Relaxed structures: Ga3NAsSb

Films of Ga3NAsSb were cut with (010) or (100) faces. Each has the bulk's composition, and bare surfaces. Indices refer to the conventional cell of the ordered crystal (Imm2). The in-plane lattice was held at the bulk's, and all atoms relaxed.

Ga3NAsSb (Imm2), relaxed in PBEsol:
{"group": "Imm2", "cell": {"a": 3.726, "b": 3.91, "c": 16.433}, "sites": [["As", "2b", 0, 0.5, 0.9343], ["Ga", "2a", 0, 0, 0.0218], ["Ga", "2a", 0, 0, 0.3428], ["Ga", "2a", 0, 0, 0.6301], ["N", "2b", 0, 0.5, 0.5784], ["Sb", "2b", 0, 0.5, 0.2426]]}

The (010) surface of Ga3NAsSb (Imm2), 9.8 Å film, relaxed in r2SCAN:
30
Lattice="3.748 0 0 0 16.4603 0 0 0 20.821" pbc="T T F"
Sb 0 3.762 6.035
As 0 15.639 6.21
Ga 1.874 14.311 6.801
Ga 1.874 8.824 6.993
N 0 9.429 7.065
Ga 1.874 2.537 7.29
Ga 0 5.35 8.186
Ga 0 0.251 8.441
As 1.874 6.833 8.372
Sb 1.874 12.23 8.375
N 1.874 1.211 8.665
Ga 0 10.423 8.71
Ga 1.874 2.145 10.41
Sb 0 3.946 10.41
Ga 1.874 8.32 10.41
N 0 9.397 10.41
Ga 1.874 13.844 10.41
As 0 15.309 10.41
Ga 0 10.423 12.111
N 1.874 1.211 12.156
Ga 0 0.251 12.38
As 1.874 6.833 12.449
Sb 1.874 12.23 12.446
Ga 0 5.35 12.635
Ga 1.874 2.537 13.531
Ga 1.874 8.824 13.828
N 0 9.429 13.756
Ga 1.874 14.311 14.02
As 0 15.639 14.611
Sb 0 3.762 14.786

The (010) surface of Ga3NAsSb (Imm2), 9.8 Å film, relaxed in PBEsol:
30
Lattice="3.7256 0 0 0 16.4331 0 0 0 20.821" pbc="T T F"
Sb 0 3.765 6.003
As 0 15.7 6.177
Ga 1.863 14.345 6.782
Ga 1.863 8.814 6.998
N 0 9.43 7.039
Ga 1.863 2.471 7.257
Ga 0 5.317 8.171
Sb 1.863 12.224 8.338
Ga 0 0.234 8.445
As 1.863 6.813 8.372
N 1.863 1.191 8.673
Ga 0 10.38 8.709
Ga 1.863 2.117 10.41
Sb 0 3.948 10.41
Ga 1.863 8.314 10.41
N 0 9.372 10.41
Ga 1.863 13.788 10.41
As 0 15.265 10.41
N 1.863 1.191 12.148
Ga 0 10.38 12.112
Ga 0 0.234 12.376
As 1.863 6.813 12.449
Sb 1.863 12.224 12.483
Ga 0 5.317 12.65
Ga 1.863 2.471 13.564
Ga 1.863 8.814 13.823
N 0 9.43 13.782
Ga 1.863 14.345 14.039
As 0 15.7 14.644
Sb 0 3.765 14.818

The (100) surface of Ga3NAsSb (Imm2), 11.2 Å film, relaxed in r2SCAN:
36
Lattice="16.4603 0 0 0 3.9106 0 0 0 22.3128" pbc="T T F"
Sb 11.874 0 5.959
As 7.479 0 6.155
Ga 1.799 1.955 6.663
Ga 13.296 1.955 6.827
N 1.325 0 6.879
Ga 8.446 1.955 7.216
Sb 4.151 1.955 7.853
Ga 5.936 0 8.063
As 15.2 1.955 8.305
Ga 10.646 0 8.352
Ga 0.221 0 8.454
N 9.693 1.955 8.666
Ga 2.363 1.955 9.923
N 1.353 0 10.107
As 7.211 0 10.184
Ga 13.866 1.955 10.33
Sb 12.228 0 10.387
Ga 8.709 1.955 10.417
Ga 0.479 0 11.896
Sb 3.998 1.955 11.925
Ga 5.636 0 11.983
As 15.442 1.955 12.129
N 9.584 1.955 12.206
Ga 10.593 0 12.39
N 1.463 0 13.647
Ga 8.452 1.955 13.859
As 6.97 0 14.008
Ga 2.416 1.955 13.961
Ga 14.167 1.955 14.25
Sb 12.382 0 14.46
Ga 0.216 0 15.097
N 9.556 1.955 15.434
Ga 5.065 0 15.486
Ga 10.029 0 15.65
As 15.709 1.955 16.157
Sb 3.644 1.955 16.354

The (100) surface of Ga3NAsSb (Imm2), 11.2 Å film, relaxed in PBEsol:
36
Lattice="16.4331 0 0 0 3.9102 0 0 0 22.3128" pbc="T T F"
Sb 11.81 0 5.973
As 7.479 0 6.141
Ga 1.79 1.955 6.689
N 1.361 0 6.9
Ga 13.244 1.955 6.866
Ga 8.425 1.955 7.235
Sb 4.159 1.955 7.857
Ga 5.952 0 8.062
As 15.18 1.955 8.305
Ga 10.592 0 8.37
Ga 0.235 0 8.461
N 9.677 1.955 8.685
Ga 2.346 1.955 9.901
N 1.365 0 10.103
As 7.214 0 10.185
Ga 13.845 1.955 10.334
Sb 12.194 0 10.396
Ga 8.707 1.955 10.432
Ga 0.49 0 11.881
Sb 3.977 1.955 11.917
Ga 5.629 0 11.979
As 15.43 1.955 12.128
N 9.582 1.955 12.21
Ga 10.563 0 12.412
N 1.461 0 13.628
Ga 2.376 1.955 13.943
Ga 8.451 1.955 13.852
As 6.963 0 14.008
Ga 14.168 1.955 14.251
Sb 12.375 0 14.456
Ga 0.208 0 15.078
Ga 5.027 0 15.446
N 9.577 1.955 15.413
Ga 10.007 0 15.624
As 15.695 1.955 16.172
Sb 3.593 1.955 16.339
